Relaxed structures: NaS

Hydrostatic pressure was applied to NaS. The atoms and the lattice relaxed at each pressure.

NaS (P-62m), at 0.5 GPa, relaxed in PBE (VASP):
{"group": "P-62m", "cell": {"a": 7.625, "c": 5.351}, "sites": [["Na", "3f", 0, 0.3103, 0], ["Na", "3g", 0, 0.6437, 0.5], ["S", "2e", 0, 0, 0.3006], ["S", "4h", "1/3", "2/3", 0.2012]]}

NaS (P-62m), at 1 GPa, relaxed in PBE (VASP):
{"group": "P-62m", "cell": {"a": 7.583, "c": 5.322}, "sites": [["Na", "3f", 0, 0.3102, 0], ["Na", "3g", 0, 0.6436, 0.5], ["S", "2e", 0, 0, 0.2998], ["S", "4h", "1/3", "2/3", 0.2021]]}

NaS (P-62m), at 2 GPa, relaxed in PBE (VASP):
{"group": "P-62m", "cell": {"a": 7.507, "c": 5.271}, "sites": [["Na", "3f", 0, 0.3102, 0], ["Na", "3g", 0, 0.6434, 0.5], ["S", "2e", 0, 0, 0.2983], ["S", "4h", "1/3", "2/3", 0.2037]]}
